Relaxed structures: MgZnO2

Biaxial strain was applied to MgZnO2 in the (0001) plane. Positive strain is tensile. Indices refer to the conventional cell of the ordered crystal (R-3m). On the cubic axes of the simpler crystal in which Mg and Zn aren't told apart, (0001) is of the type {111}. The atoms and the rest of the lattice relaxed, so that the only stress is the imposed one.

MgZnO2 (R-3m), -2% biaxial strain in the (0001) plane, relaxed in PBE (VASP):
{"group": "R-3m", "cell": {"a": 2.981, "c": 14.984}, "sites": [["Mg", "3b", 0, 0, 0.5], ["O", "6c", 0, 0, 0.2469], ["Zn", "3a", 0, 0, 0]]}

MgZnO2 (R-3m), -1% biaxial strain in the (0001) plane, relaxed in PBE (VASP):
{"group": "R-3m", "cell": {"a": 3.011, "c": 14.898}, "sites": [["Mg", "3b", 0, 0, 0.5], ["O", "6c", 0, 0, 0.247], ["Zn", "3a", 0, 0, 0]]}

MgZnO2 (R-3m), +1% biaxial strain in the (0001) plane, relaxed in PBE (VASP):
{"group": "R-3m", "cell": {"a": 3.072, "c": 14.728}, "sites": [["Mg", "3b", 0, 0, 0.5], ["O", "6c", 0, 0, 0.2473], ["Zn", "3a", 0, 0, 0]]}

MgZnO2 (R-3m), +2% biaxial strain in the (0001) plane, relaxed in PBE (VASP):
{"group": "R-3m", "cell": {"a": 3.102, "c": 14.643}, "sites": [["Mg", "3b", 0, 0, 0.5], ["O", "6c", 0, 0, 0.2474], ["Zn", "3a", 0, 0, 0]]}

MgZnO2 (R-3m), +2% biaxial strain in the (0001) plane, other dimensions held, relaxed in PBE (VASP):
{"group": "R-3m", "cell": {"a": 3.102, "c": 14.812}, "sites": [["Mg", "3b", 0, 0, 0.5], ["O", "6c", 0, 0, 0.2474], ["Zn", "3a", 0, 0, 0]]}
